Relaxed structures: Zr2HfTaC2N2

In Zr2HfTaC2N2, a fraction x of the Zr atoms was replaced by Mo. Every composition used one cell of 16 atoms with 4 of these sites, and the atoms and the lattice relaxed.

Zr3MoHf2Ta2C4N4 (C2/m), relaxed in PBEsol:
{"group": "C2/m", "cell": {"a": 10.564, "b": 3.17, "c": 11.074, "beta": 99.49}, "sites": [["C", "4i", 0.1235, 0.5, 0.9385], ["C", "4i", 0.131, 0.5, 0.4373], ["Hf", "4i", 0.2496, 0, 0.8779], ["Mo", "2a", 0, 0, 0], ["N", "4i", 0.1282, 0, 0.6889], ["N", "4i", 0.1302, 0, 0.1888], ["Ta", "4i", 0.2482, 0.5, 0.6182], ["Zr", "2c", 0, 0, 0.5], ["Zr", "4i", 0.0032, 0.5, 0.2473]]}

ZrMoHfTaC2N2 (C2/m), relaxed in PBEsol:
{"group": "C2/m", "cell": {"a": 10.418, "b": 3.145, "c": 11.034, "beta": 99.18}, "sites": [["C", "4i", 0.1237, 0.5, 0.9369], ["C", "4i", 0.1273, 0.5, 0.4398], ["Hf", "4i", 0.2464, 0.5, 0.1211], ["Mo", "2a", 0, 0, 0], ["Mo", "2c", 0, 0, 0.5], ["N", "4i", 0.1271, 0, 0.192], ["N", "4i", 0.1313, 0, 0.6851], ["Ta", "4i", 0.2464, 0.5, 0.6161], ["Zr", "4i", 0.0006, 0.5, 0.7475]]}

ZrMo3Hf2Ta2C4N4 (C2/m), unstable to distortion according to a learned potential, relaxed in PBEsol:
{"group": "C2/m", "cell": {"a": 10.451, "b": 3.133, "c": 10.91, "beta": 101.38}, "sites": [["C", "4i", 0.1194, 0.5, 0.9352], ["C", "4i", 0.1287, 0.5, 0.4376], ["Hf", "4i", 0.2449, 0, 0.874], ["Mo", "2a", 0, 0, 0], ["Mo", "4i", 0.0141, 0.5, 0.2468], ["N", "4i", 0.1283, 0, 0.688], ["N", "4i", 0.1295, 0, 0.1863], ["Ta", "4i", 0.2437, 0, 0.3791], ["Zr", "2c", 0, 0, 0.5]]}

Mo2HfTaC2N2 (C2/m), unstable to distortion according to a learned potential, relaxed in PBEsol:
{"group": "C2/m", "cell": {"a": 10.268, "b": 3.11, "c": 10.849, "beta": 100.74}, "sites": [["C", "4i", 0.1203, 0.5, 0.934], ["C", "4i", 0.1226, 0.5, 0.4415], ["Hf", "4i", 0.2491, 0, 0.8749], ["Mo", "2a", 0, 0, 0], ["Mo", "2c", 0, 0, 0.5], ["Mo", "4i", 0.006, 0.5, 0.2527], ["N", "4i", 0.1243, 0, 0.1901], ["N", "4i", 0.1304, 0, 0.6834], ["Ta", "4i", 0.2422, 0, 0.3811]]}
